Relaxed structures: SnAs

A uniaxial stress strained SnAs along [001]. Positive strain is tensile. The atoms and the rest of the lattice relaxed, so that the only stress is the imposed one.

SnAs (Fm-3m), -1% uniaxial strain along [001], relaxed in PBEsol (our DFT code):
{"group": "I4/mmm", "cell": {"a": 4.044, "c": 5.655}, "sites": [["As", "2a", 0, 0, 0], ["Sn", "2b", 0, 0, 0.5]]}

SnAs (Fm-3m), -1% uniaxial strain along [001], relaxed in PBE (VASP):
{"group": "I4/mmm", "cell": {"a": 4.109, "c": 5.747}, "sites": [["As", "2a", 0, 0, 0], ["Sn", "2b", 0, 0, 0.5]]}

SnAs (Fm-3m), -1% uniaxial strain along [001], relaxed in r2SCAN (our DFT code):
{"group": "I4/mmm", "cell": {"a": 4.07, "c": 5.691}, "sites": [["As", "2a", 0, 0, 0], ["Sn", "2b", 0, 0, 0.5]]}

SnAs (Fm-3m), +1% uniaxial strain along [001], relaxed in PBEsol (our DFT code):
{"group": "I4/mmm", "cell": {"a": 4.033, "c": 5.769}, "sites": [["As", "2a", 0, 0, 0], ["Sn", "2b", 0, 0, 0.5]]}

SnAs (Fm-3m), +1% uniaxial strain along [001], relaxed in PBE (VASP):
{"group": "I4/mmm", "cell": {"a": 4.1, "c": 5.864}, "sites": [["As", "2a", 0, 0, 0], ["Sn", "2b", 0, 0, 0.5]]}

SnAs (Fm-3m), +1% uniaxial strain along [001], relaxed in r2SCAN (our DFT code):
{"group": "I4/mmm", "cell": {"a": 4.058, "c": 5.806}, "sites": [["As", "2a", 0, 0, 0], ["Sn", "2b", 0, 0, 0.5]]}

SnAs (Fm-3m), +2% uniaxial strain along [001], relaxed in PBEsol (our DFT code):
{"group": "I4/mmm", "cell": {"a": 4.028, "c": 5.826}, "sites": [["As", "2a", 0, 0, 0], ["Sn", "2b", 0, 0, 0.5]]}

SnAs (Fm-3m), +2% uniaxial strain along [001], relaxed in PBE (VASP):
{"group": "I4/mmm", "cell": {"a": 4.094, "c": 5.922}, "sites": [["As", "2a", 0, 0, 0], ["Sn", "2b", 0, 0, 0.5]]}

SnAs (Fm-3m), +2% uniaxial strain along [001], relaxed in r2SCAN (our DFT code):
{"group": "I4/mmm", "cell": {"a": 4.052, "c": 5.863}, "sites": [["As", "2a", 0, 0, 0], ["Sn", "2b", 0, 0, 0.5]]}

SnAs (Fm-3m), +2% uniaxial strain along [001], other dimensions held, relaxed in PBEsol (our DFT code):
{"group": "I4/mmm", "cell": {"a": 4.039, "c": 5.826}, "sites": [["As", "2a", 0, 0, 0], ["Sn", "2b", 0, 0, 0.5]]}

SnAs (Fm-3m), +2% uniaxial strain along [001], other dimensions held, relaxed in PBE (VASP):
{"group": "I4/mmm", "cell": {"a": 4.105, "c": 5.922}, "sites": [["As", "2a", 0, 0, 0], ["Sn", "2b", 0, 0, 0.5]]}

SnAs (Fm-3m), +2% uniaxial strain along [001], other dimensions held, relaxed in r2SCAN (our DFT code):
{"group": "I4/mmm", "cell": {"a": 4.065, "c": 5.863}, "sites": [["As", "2a", 0, 0, 0], ["Sn", "2b", 0, 0, 0.5]]}
